Crystal record: LaYRhGe (Amm2)

The starting structure is a calculated one from the Alexandria database (agm005204793).

Structure relaxed by PBEsol in our DFT code. Relaxed separately: the hybrid HSE06 (our DFT code).

Computing times, on virtual CPUs of a shared AMD EPYC server
Method | k-points | One run
PBEsol (our DFT code) | 8×9×9 | 36 s on 1 CPU
r2SCAN (our DFT code) | 8×9×9 | 57 s on 1 CPU
MS-B86bl (VASP) | 8×9×9 | not given
mBEEF (VASP) | 8×9×9 | not given
HSE06 (our DFT code) | 7×7×7 | 53 s on 4 CPUs
One run is the wall time to compute the 4-atom cell from scratch, at fixed geometry with those k-points, plus any analysis of its bands, orbitals and charges, which differs between methods.

The plasma energy is the unscreened one, from the bands' slopes on the Fermi surface, which was sampled on a fine grid of its own, and not on the k-mesh. It is not the plasmon's energy, which is shifted by transitions between bands. Among metals that have been measured, Drude fits to optical data mostly come within 10% of such values for simple and noble metals. They are up to about 40% lower for transition metals and their compounds, and lower still for strongly correlated ones. The mean over directions is a root mean square. The resistivity is only the part that phonons cause in a perfect, ordered crystal, by the Boltzmann equation with harmonic phonons and no thermal expansion. In tests, half of 74 compounds measured 1.1 to 2 times r2SCAN's value, or 1.2 to 2.1 times PBEsol's, in part from their defects. A quarter measured more, carbides often several times as much, and a few about a third less than was computed. With a mean free path under about 3 nm a real metal's resistivity begins to saturate. That is left out, and may be why PBEsol puts titanium's and vanadium's about 25% high. The mean over directions is the inverse of the mean conductivity, and is near a polycrystal's value. HSE06 tends to make a metal's bands too wide and its moments too large, so a GGA is often nearer to measurement.

Property | PBEsol | HSE06
Formation energy (eV/atom) | −0.822 | −0.976
Volume per atom (Å³) | 23.01 | 23.88
Resistivity from phonons at 300 K (mean over directions), in μΩ cm | 121.2 | n/a
Drude plasma energy (mean over directions), in eV | 2.88 | n/a

It has no band gap in PBEsol. It has none in HSE06 either.

At 0 K, PBEsol finds no imaginary vibration in a supercell of 108 atoms, though r2SCAN in our DFT code finds an imaginary vibration in a supercell of 108 atoms, which may only come from too few k-points.

The crystal is orthorhombic (Amm2). Its primitive cell in fractional coordinates:
a, b, c = 4.325, 5.387, 5.387 Å; α, β, γ = 47.18°, 90°, 90°
Ge 0.5 0.4122 0.4122
Y 0.5 0.7123 0.7123
Rh 0 0.265 0.265
La 0 0.0024 0.0024